AgCuCrF6 (P42nm)

The starting structure is that of LiMnVF6 (P42nm), with V replaced by Cr, Li replaced by Ag, and Mn replaced by Cu.

VASP relaxed the atoms and the lattice in PBE+U, with PBE PAW potentials (F, Cr_pv, Cu, Ag), a 520 eV cutoff, Gaussian smearing of 0.05 eV, U = 3.7 eV on Cr d and 5×5×2 k-points along the computed cell's own vectors. r2SCAN was run once at that geometry, with no U, from the same starting spins. Its potential for Cr has the 3p shell in the core. The spins are collinear and spin–orbit coupling is left out, so no moment has an orbital part. An atom's moment is the part within a sphere round it, so the atoms' moments needn't add up to the cell's. In a test, such moments on V to Ni lay typically 0.2 to 0.4 μB from measured ordered moments. In a test, a search of spin orders like the one below ended with antiparallel spins for three in four known antiferromagnets, and with parallel ones for seven in eight ferromagnets.

Computing times, on virtual CPUs of a shared Intel Xeon server
Method | k-points | Work | Runs | Total CPU time
PBE+U (VASP) | 5×5×2 | 1 cell of 18 atoms, relaxed | 7 | 3.3 h
r2SCAN (VASP) | 5×5×2 | 1 cell of 18 atoms, fixed geometry | 1 | 4.3 h
A total includes any relaxation, mostly from another method's geometry, and further runs for band edges, spin states, other properties or references, whose cells and meshes can differ.

In a metal, r2SCAN tends to overstate moments. The PBE+U formation energy is against the pure elements, each relaxed by the same method but with no U on Cr. It includes the fitted corrections of Wang et al. (2021) that the Materials Project uses: −0.462 eV for each F and −1.999 eV for each Cr. In a test on known compounds, such values lay typically 0.05 eV per atom from measured enthalpies, and over 0.18 in one case of ten. It doesn't show whether the crystal is stable against other compounds.

The crystal is tetragonal, P42nm (No. 102), with a = 4.953 Å, c = 9.864 Å. These and the sites are of the conventional cell, and the computed one has 18 atoms.

Element | Site | Position | Spin moment in PBE+U (μB) | Spin moment in r2SCAN (μB)
F | 4c | 0.2928, 0.2928, 0.0252 | −0.04 | −0.04
F | 4c | 0.3257, 0.3257, 0.3214 | −0.05 | −0.02
F | 4c | 0.2232, 0.7768, 0.1505 | −0.02 | −0.01
Cr | 2a | 0, 0, 0.6648 | 2.94 | 2.88
Cu | 2a | 0, 0, 0.0061 | −0.60 | −0.68
Ag | 2a | 0, 0, 0.3310 | −0.19 | −0.14

Property | Method and value
Net spin moment of the 18-atom cell | PBE+U gives 4.00 μB, r2SCAN gives 4.00 μB
Formation energy | PBE+U gives −2.190 eV/atom
Volume | PBE+U gives 13.44 Å³ per atom

In PBE+U the state given has antiparallel spins that don't cancel, and no gap or one of under 0.1 eV. Its spins started with sizes of 4 μB on Cr and 1 μB on Cu. The crystal was first relaxed from a start with parallel spins, and two other patterns of signs were then tried at that geometry. The lower lay 12 meV per atom of Cr or Cu below the first state, so it was relaxed in its turn and is the one given. The first had parallel spins, with a net moment of 8.00 μB for this cell. An order that wasn't tried may lie lower. The relaxation kept the symmetry of the atoms and their starting spins. Any distortions of under 0.02 Å were then averaged out.